Relaxed structures: Ti2NbN3

One point defect at a time was put into Ti2NbN3: N vacancy (site 3 of 4); Ti vacancy (site 1 of 2); Nb vacancy. The perfect cell has 24 atoms. Its lattice was held, and the atoms relaxed.

Ti2NbN3 (P-1), relaxed in LDA:
{"group": "P-1", "cell": {"a": 2.996, "b": 5.192, "c": 7.928, "alpha": 71.01, "beta": 79.11, "gamma": 90.0}, "sites": [["N", "1a", 0, 0, 0], ["N", "1e", 0.5, 0.5, 0], ["N", "2i", 0.1707, 0.512, 0.6581], ["N", "2i", 0.3322, 0.0059, 0.3352], ["Nb", "2i", 0.4151, 0.7447, 0.1705], ["Ti", "2i", 0.0841, 0.7472, 0.8325], ["Ti", "2i", 0.2495, 0.2464, 0.5008]]}

A neutral N vacancy (site 3 of 4) in Ti2NbN3 (P-1), 24-atom cell, relaxed in LDA:
23
Lattice="0 -5.9922 0 1.7361 2.9961 -4.8934 6.06 -1.4981 4.8877" pbc="T T T"
N 3.755 -1.499 -3.234
N 3.763 1.499 -3.238
Ti 2.372 -3.042 -2.867
Ti 2.359 0.05 -2.866
N 0.868 1.498 -2.447
Ti 4.339 -4.501 -1.204
Ti 4.347 -1.493 -1.232
N 2.951 -2.994 -0.845
N 2.945 -0.004 -0.846
Nb 1.454 -4.485 -0.428
Nb 1.462 -1.503 -0.407
N 0 -2.996 0
N 0 0 0
Nb 6.334 -2.991 0.401
Nb 6.342 -0.009 0.423
N 4.851 -4.491 0.841
N 4.846 -1.5 0.839
Ti 3.449 -3.001 1.226
Ti 3.457 0.007 1.199
Ti 5.437 -4.544 2.861
Ti 5.424 -1.452 2.862
N 4.033 -5.993 3.232
N 4.041 -2.996 3.228

A neutral Ti vacancy (site 1 of 2) in Ti2NbN3 (P-1), 24-atom cell, relaxed in LDA:
23
Lattice="0 -5.9922 0 1.7361 2.9961 -4.8934 6.06 -1.4981 4.8877" pbc="T T T"
N 3.761 1.499 -3.233
Ti 2.343 -2.956 -2.818
Ti 2.376 -0.039 -2.821
Ti 4.293 -4.486 -1.227
N 2.929 -3.036 -0.813
N 2.903 0.048 -0.81
Nb 1.554 -1.502 -0.451
Nb 1.375 -4.477 -0.448
N 0.008 -2.955 0.004
N 7.774 1.464 0.018
Nb 6.299 -2.946 0.365
Nb 6.286 -0.071 0.371
N 4.858 -4.497 0.824
N 4.839 -1.5 0.88
Ti 3.453 -5.989 1.268
Ti 3.473 -2.993 1.263
N 2.014 -4.498 1.593
N 6.934 -3.008 2.42
N 6.93 0.01 2.395
Ti 5.418 -4.501 2.865
Ti 5.559 -1.504 2.865
N 4.083 -6.048 3.22
N 4.075 -2.943 3.219

A neutral Nb vacancy in Ti2NbN3 (P-1), 24-atom cell, relaxed in LDA:
23
Lattice="0 -5.9922 0 1.7361 2.9961 -4.8934 6.06 -1.4981 4.8877" pbc="T T T"
N 3.758 -1.506 -3.202
N 3.762 1.506 -3.218
Ti 2.306 -3.045 -2.863
Ti 2.267 0.043 -2.87
N 0.871 -4.491 -2.401
Ti 4.364 -1.446 -1.226
Ti 4.386 1.454 -1.208
N 2.955 -2.979 -0.85
N 2.958 -0.019 -0.835
Nb 1.524 -4.509 -0.375
Nb 1.374 -1.484 -0.379
N 7.775 -4.484 -0.008
N 0.004 -3.009 -0.011
Nb 6.363 -2.998 0.392
N 4.839 -4.452 0.83
N 4.847 -1.542 0.833
Ti 3.393 -2.99 1.206
Ti 3.543 0.001 1.216
N 6.926 -2.998 2.441
Ti 5.474 -4.493 2.822
Ti 5.463 -1.501 2.828
N 4.041 -5.989 3.223
N 4.039 -2.999 3.176
